Trigonal ScInAl2O6 from first principles

ScInAl2O6 was derived from ScAlO3 (R32; itself made from Al2O3 by substitution) by replacing 50% of the Sc by In in an ordered pattern.

How was it computed?
PBE: plane-wave DFT (GPAW), gave the structure
HSEsol: hybrid DFT (VASP), at the PBE geometry
SevenNet-l3i5: machine-learned potential, relaxed for itself
r2SCAN: meta-GGA DFT (VASP), at the PBE geometry

Computing times, on virtual CPUs of a shared server
Method | k-points | One run
PBE (GPAW) | 6×6×6 | 5.6 min on 2 CPUs
r2SCAN (VASP) | 6×6×6 | not given
HSEsol (VASP) | 3×3×3 | not given
SevenNet-l3i5 | n/a | 1 s on 1 CPU
One run is the wall time to compute the 10-atom cell from scratch, at fixed geometry with those k-points, plus any analysis of its bands, orbitals and charges, which differs between methods.

Where are the atoms?
data_ScInAl2O6
_symmetry_space_group_name_H-M 'R3'
_symmetry_Int_Tables_number 146
_cell_length_a 5.17
_cell_length_b 5.17
_cell_length_c 13.744
_cell_angle_alpha 90
_cell_angle_beta 90
_cell_angle_gamma 120
loop_
_atom_site_label
_atom_site_fract_x
_atom_site_fract_y
_atom_site_fract_z
O1 0.3821 0.3168 0.333
O2 0.3369 0.0013 0.1647
Al1 0 0 0.1026
Al2 0 0 0.8969
In1 0 0 0.6103
Sc1 0 0 0.3972

Sc has 6 O at 2.03 to 2.21 Å; Al has 6 O at 1.93 to 2.01 Å; In has 6 O at 2.09 to 2.31 Å.

What is known of its stability?
At 0 K, SevenNet-l3i5 finds no imaginary vibration in a supercell of 80 atoms.

What does the calculation predict?
Property | Method and value
Band gap (eV) | PBE gives 3.62, HSEsol gives 5.17, r2SCAN gives 4.26
Formation energy (eV/atom) | PBE gives −2.663, SevenNet-l3i5 gives −2.692
Volume per atom (Å³) | PBE gives 10.61, SevenNet-l3i5 gives 10.60
Bulk modulus (GPa) | SevenNet-l3i5 gives 193
Harmonic-mean electron mass (m_e) | PBE gives 0.409

In PBE the gap is nearly direct; the valence edge is mainly O p.